Relaxed structures: AgCdSb

In AgCdSb, every Ag atom was replaced by Cu, Au or Hg. Each began in the structure of AgCdSb, and the atoms and the lattice relaxed within its symmetry.

CuCdSb (F-43m), relaxed in PBEsol (GPAW):
{"group": "F-43m", "cell": {"a": 6.254}, "sites": [["Cd", "4b", 0, 0, 0.5], ["Cu", "4d", 0.25, 0.25, 0.75], ["Sb", "4a", 0, 0, 0]]}

AuCdSb (F-43m), relaxed in PBEsol (GPAW):
{"group": "F-43m", "cell": {"a": 6.549}, "sites": [["Au", "4d", 0.25, 0.25, 0.75], ["Cd", "4b", 0, 0, 0.5], ["Sb", "4a", 0, 0, 0]]}

HgCdSb (F-43m), held on the lattice of AgCdSb, relaxed in PBEsol (GPAW):
{"group": "F-43m", "cell": {"a": 6.539}, "sites": [["Cd", "4b", 0, 0, 0.5], ["Hg", "4d", 0.25, 0.25, 0.75], ["Sb", "4a", 0, 0, 0]]}
